Relaxed structures: Sn2Si3C4Ge

One point defect at a time was put into Sn2Si3C4Ge: C vacancy (site 2 of 4); Sn-on-Si antisite (next to 3 C). The perfect cell has 30 atoms. Its lattice was held, and the atoms relaxed.

Sn2Si3C4Ge (Cm), relaxed in PBEsol (GPAW):
{"group": "Cm", "cell": {"a": 5.897, "b": 3.404, "c": 14.494, "beta": 97.79}, "sites": [["C", "2a", 0.0946, 0.5, 0.7833], ["C", "2a", 0.1351, 0, 0.4053], ["C", "2a", 0.3715, 0.5, 0.6144], ["C", "2a", 0.4979, 0.5, 0.9935], ["Ge", "2a", 0.398, 0, 0.1947], ["Si", "2a", 0.0511, 0.5, 0.653], ["Si", "2a", 0.0918, 0, 0.2761], ["Si", "2a", 0.3429, 0, 0.029], ["Sn", "2a", 0.3206, 0.5, 0.4619], ["Sn", "2a", 0.4464, 0.5, 0.8389]]}

A neutral C vacancy (site 2 of 4) in Sn2Si3C4Ge (Cm), 30-atom cell, relaxed in PBEsol (GPAW):
29
Lattice="5.1067 -2.9484 0 -5.1067 -2.9484 0 1.7022 -0.9828 -14.3602" pbc="T T T"
Si -1.697 -4.916 -13.972
Si 1.706 -4.917 -13.972
Si 0.005 -1.969 -13.981
Ge 1.702 -4.909 -11.57
Ge 0.003 -1.967 -11.592
Ge 3.399 -1.968 -11.57
Si -0.002 -3.921 -10.381
Si 3.412 -3.936 -10.38
Si 1.693 -0.986 -10.381
C -0.005 -3.92 -8.54
C 3.412 -3.936 -8.538
C 1.69 -0.984 -8.54
Sn -0.003 -5.888 -7.719
Sn -1.711 -2.95 -7.719
Sn 1.704 -2.949 -7.721
C -0.006 -5.866 -5.546
C -1.732 -2.959 -5.546
C 1.716 -2.956 -5.543
Si 1.698 -4.91 -4.965
Si -0.012 -1.959 -4.965
Si 3.399 -1.964 -4.965
C 1.711 -4.913 -3.079
C 3.408 -1.973 -3.079
Sn 5.118 -3.142 -2.351
Sn -1.529 -2.861 -2.351
Sn 1.544 -2.857 -2.336
C 0.005 -5.887 -0.075
C -1.708 -2.957 -0.075
C 1.718 -2.958 -0.068

A neutral Sn-on-Si antisite (next to 3 C) in Sn2Si3C4Ge (Cm), 30-atom cell, relaxed in PBEsol (GPAW):
30
Lattice="5.1067 -2.9484 0 -5.1067 -2.9484 0 1.7022 -0.9828 -14.3602" pbc="T T T"
Si 1.702 -4.914 -13.984
Si 0 -1.965 -13.984
Sn 3.404 -1.965 -13.879
Ge 1.702 -4.914 -11.589
Ge 0 -1.965 -11.589
Ge 3.404 -1.965 -11.349
Si 3.404 -3.997 -10.365
Si 0.057 -3.898 -10.365
Si 1.644 -0.949 -10.364
C 3.405 -3.95 -8.516
C 0.016 -3.922 -8.516
C 1.686 -0.973 -8.515
Sn -1.701 -2.96 -7.715
Sn 1.713 -2.943 -7.715
Sn 5.096 -2.942 -7.715
C -1.7 -2.951 -5.537
C 1.706 -2.949 -5.537
C 5.102 -2.945 -5.537
Si 1.703 -4.922 -4.995
Si 0.007 -1.962 -4.995
Si 3.398 -1.962 -4.991
C 1.703 -4.926 -3.131
C 0.011 -1.96 -3.131
C 3.395 -1.96 -3.126
Sn 1.702 -2.965 -2.345
Sn -1.688 -2.94 -2.345
Sn 5.094 -2.941 -2.345
C 1.702 -3.161 -0.153
C -1.518 -2.842 -0.153
C 4.922 -2.842 -0.153
